Relaxed structures: Cu3Al

In Cu3Al, one Al atom in 8 was replaced by Cr, Mo or Pd. All runs used one cell of 32 atoms, in which the atoms and the lattice relaxed.

Cr substituting for Al in Cu3Al (Fm-3m), 1 in 8, spin-polarized, relaxed in r2SCAN:
{"group": "Fm-3m", "cell": {"a": 11.581}, "sites": [["Al", "4a", 0, 0, 0], ["Al", "24d", 0, 0.25, 0.25], ["Cr", "4b", 0, 0, 0.5], ["Cu", "8c", 0.25, 0.25, 0.25], ["Cu", "24e", 0, 0, 0.2516], ["Cu", "32f", 0.1246, 0.1246, 0.1246], ["Cu", "32f", 0.1271, 0.1271, 0.3729]]}

Cr substituting for Al in Cu3Al (Fm-3m), 1 in 8, spin-polarized, relaxed in PBEsol:
{"group": "Fm-3m", "cell": {"a": 11.541}, "sites": [["Al", "4a", 0, 0, 0], ["Al", "24d", 0, 0.25, 0.25], ["Cr", "4b", 0, 0, 0.5], ["Cu", "8c", 0.25, 0.25, 0.25], ["Cu", "24e", 0, 0, 0.252], ["Cu", "32f", 0.1246, 0.1246, 0.1246], ["Cu", "32f", 0.1264, 0.1264, 0.3736]]}

Cr substituting for Al in Cu3Al (Fm-3m), 1 in 8, spin-polarized, relaxed in r2SCAN+rVV10:
{"group": "Fm-3m", "cell": {"a": 11.541}, "sites": [["Al", "4a", 0, 0, 0], ["Al", "24d", 0, 0.25, 0.25], ["Cr", "4b", 0, 0, 0.5], ["Cu", "8c", 0.25, 0.25, 0.25], ["Cu", "24e", 0, 0, 0.2516], ["Cu", "32f", 0.1246, 0.1246, 0.1246], ["Cu", "32f", 0.127, 0.127, 0.373]]}

Mo substituting for Al in Cu3Al (Fm-3m), 1 in 8, spin-polarized, relaxed in r2SCAN:
{"group": "Fm-3m", "cell": {"a": 11.601}, "sites": [["Al", "4a", 0, 0, 0], ["Al", "24d", 0, 0.25, 0.25], ["Cu", "8c", 0.25, 0.25, 0.25], ["Cu", "24e", 0, 0, 0.2523], ["Cu", "32f", 0.1246, 0.1246, 0.1246], ["Cu", "32f", 0.128, 0.128, 0.372], ["Mo", "4b", 0, 0, 0.5]]}

Mo substituting for Al in Cu3Al (Fm-3m), 1 in 8, spin-polarized, relaxed in PBEsol:
{"group": "Fm-3m", "cell": {"a": 11.563}, "sites": [["Al", "4a", 0, 0, 0], ["Al", "24d", 0, 0.25, 0.25], ["Cu", "8c", 0.25, 0.25, 0.25], ["Cu", "24e", 0, 0, 0.253], ["Cu", "32f", 0.1245, 0.1245, 0.1245], ["Cu", "32f", 0.1274, 0.1274, 0.3726], ["Mo", "4b", 0, 0, 0.5]]}

Mo substituting for Al in Cu3Al (Fm-3m), 1 in 8, spin-polarized, relaxed in r2SCAN+rVV10:
{"group": "Fm-3m", "cell": {"a": 11.562}, "sites": [["Al", "4a", 0, 0, 0], ["Al", "24d", 0, 0.25, 0.25], ["Cu", "8c", 0.25, 0.25, 0.25], ["Cu", "24e", 0, 0, 0.2523], ["Cu", "32f", 0.1246, 0.1246, 0.1246], ["Cu", "32f", 0.1279, 0.1279, 0.3721], ["Mo", "4b", 0, 0, 0.5]]}

Pd substituting for Al in Cu3Al (Fm-3m), 1 in 8, relaxed in r2SCAN:
{"group": "Fm-3m", "cell": {"a": 11.579}, "sites": [["Al", "4a", 0, 0, 0], ["Al", "24d", 0, 0.25, 0.25], ["Cu", "8c", 0.25, 0.25, 0.25], ["Cu", "24e", 0, 0, 0.2504], ["Cu", "32f", 0.1249, 0.1249, 0.1249], ["Cu", "32f", 0.1269, 0.1269, 0.3731], ["Pd", "4b", 0, 0, 0.5]]}

Pd substituting for Al in Cu3Al (Fm-3m), 1 in 8, relaxed in PBEsol:
{"group": "Fm-3m", "cell": {"a": 11.547}, "sites": [["Al", "4a", 0, 0, 0], ["Al", "24d", 0, 0.25, 0.25], ["Cu", "8c", 0.25, 0.25, 0.25], ["Cu", "24e", 0, 0, 0.2509], ["Cu", "32f", 0.1249, 0.1249, 0.1249], ["Cu", "32f", 0.1268, 0.1268, 0.3732], ["Pd", "4b", 0, 0, 0.5]]}

Pd substituting for Al in Cu3Al (Fm-3m), 1 in 8, relaxed in r2SCAN+rVV10:
{"group": "Fm-3m", "cell": {"a": 11.539}, "sites": [["Al", "4a", 0, 0, 0], ["Al", "24d", 0, 0.25, 0.25], ["Cu", "8c", 0.25, 0.25, 0.25], ["Cu", "24e", 0, 0, 0.2505], ["Cu", "32f", 0.1249, 0.1249, 0.1249], ["Cu", "32f", 0.1269, 0.1269, 0.3731], ["Pd", "4b", 0, 0, 0.5]]}

Pd substituting for Al in Cu3Al (Fm-3m), 1 in 8, relaxed in HSE06:
{"group": "Fm-3m", "cell": {"a": 11.706}, "sites": [["Al", "4a", 0, 0, 0], ["Al", "24d", 0, 0.25, 0.25], ["Cu", "8c", 0.25, 0.25, 0.25], ["Cu", "24e", 0, 0, 0.2504], ["Cu", "32f", 0.1248, 0.1248, 0.1248], ["Cu", "32f", 0.1268, 0.1268, 0.3732], ["Pd", "4b", 0, 0, 0.5]]}
